Computed properties of CaRuO3 (I4/mcm)

This crystal was built from SrRuO3 (I4/mcm) by replacing Sr by Ca.

The geometry is from PBEsol (Quantum ESPRESSO, 40 Ry cutoff) under symmetry constraints. Values from the machine-learned potential MACE-MPA-0 follow a separate relaxation.

Computing times, on virtual CPUs of a shared server
Method | k-points | One run
PBEsol (Quantum ESPRESSO) | 8×8×8 | 2.6 min on 8 CPUs
revTPSS (VASP) | 8×8×8 | not given
MACE-MPA-0 | n/a | under 1 s on 1 CPU
One run is the wall time to compute the 10-atom cell from scratch, at fixed geometry with those k-points, plus any analysis of its bands, orbitals and charges, which differs between methods.

A machine-learned potential finds that this structure, once disturbed, distorts and gains at least 47 meV per atom. The density of states is a broadened average over interpolated bands, and can be 20% or more from the value at the Fermi level itself. PBEsol often misses the gap of magnetic compounds like this one. The spins were started parallel, and another order may lie lower.

Tetragonal, I4/mcm (No. 140), with a = 5.462 Å, c = 7.560 Å
O 8h (0.320, 0.180, 0), 4a (0, 0, 1/4)
Ca 4b (0, 1/2, 1/4)
Ru 4c (0, 0, 0)

Property | PBEsol | MACE-MPA-0
Formation energy (eV/atom) | −1.875 | −1.913
Spin moment per atom (μB) | 0.07 | n/a
Volume per atom (Å³) | 11.28 | 11.85
Density of states at E_F (states/eV per atom) | 0.73 | n/a

It has no band gap in PBEsol, and the states at the Fermi level are mainly Ru d and O p.

A sample of this composition has been made, with a cell that fits Pnma (Jin et al., 2008).

At 0 K, MACE-MPA-0 finds it unstable, with imaginary vibration at the zone centre (down to 152i cm⁻¹).